Orthorhombic Re3Ga from first principles

This crystal was modelled from Re3B (Cmcm) by replacing B by Ga.

Structure relaxed by r2SCAN in the program VASP. Relaxed separately: LDA (GPAW).

Computing times, on virtual CPUs of a shared Intel Xeon server
Method | k-points | One run
r2SCAN (VASP) | 12×12×5 | not given
r2SCAN (GPAW) | 12×12×5 | 5.4 min on 8 CPUs
LDA (GPAW) | 12×12×5 | 2.5 min on 8 CPUs
SCAN (VASP) | 12×12×5 | not given
One run is the wall time to compute the 8-atom cell from scratch, at fixed geometry with those k-points, plus any analysis of its bands, orbitals and charges, which differs between methods.

The cell's proportions changed by 25% as it relaxed. The density of states is a broadened average over interpolated bands, and can be 20% or more from the value at the Fermi level itself.

data_Re3Ga
_symmetry_space_group_name_H-M 'Cmcm'
_symmetry_Int_Tables_number 63
_cell_length_a 2.813
_cell_length_b 11.345
_cell_length_c 7.429
_cell_angle_alpha 90
_cell_angle_beta 90
_cell_angle_gamma 90
loop_
_atom_site_label
_atom_site_fract_x
_atom_site_fract_y
_atom_site_fract_z
Ga1 0 0.2441 0.25
Re1 0 0.1094 0.5498
Re2 0 0.5452 0.25

In r2SCAN it is unstable against its elements.

Formation energy (eV/atom): r2SCAN gives 0.072, LDA gives 0.083
Volume per atom (Å³): r2SCAN gives 14.82, LDA gives 14.41
Density of states at E_F (states/eV per atom): r2SCAN gives 0.53, LDA gives 0.53

It has no band gap in r2SCAN, and the states at the Fermi level are mainly Re d. The machine-learned potential SevenNet-l3i5 has no result, as it relaxes the crystal to another structure.